Relaxed structures: Hg

The outermost plane of Hg on both faces of a (101) film of Hg was replaced by Zn or Cd. The film has 5 atoms in its cell. They relaxed, at the in-plane lattice that an earlier step gave it.

A (101) film of Hg, about 12 Å thick, relaxed in PBEsol (Quantum ESPRESSO):
5
Lattice="3.1547 -0.0009 0 -0.8746 3.0311 0 0 0 23.0186" pbc="T T F"
Hg 1.628 1.148 6.376
Hg -0.093 2.443 8.971
Hg 1.941 0.913 11.509
Hg -0.055 2.414 14.047
Hg 2.254 0.677 16.643

A (101) film of Hg, about 12 Å thick, with Zn for the outermost Hg, relaxed in PBEsol (Quantum ESPRESSO):
5
Lattice="3.1547 -0.0009 0 -0.8746 3.0311 0 0 0 23.264" pbc="T T F"
Zn 1.586 1.18 7.095
Hg 0.013 2.363 9.172
Hg 1.941 0.913 11.632
Hg -0.161 2.494 14.092
Zn 2.296 0.646 16.169

A (101) film of Hg, about 12 Å thick, with Cd for the outermost Hg, relaxed in PBEsol (Quantum ESPRESSO):
5
Lattice="3.1547 -0.0009 0 -0.8746 3.0311 0 0 0 23.264" pbc="T T F"
Cd 1.532 1.22 6.729
Hg 0.071 2.32 9.178
Hg 1.941 0.913 11.632
Hg -0.219 2.537 14.086
Cd 2.349 0.605 16.535
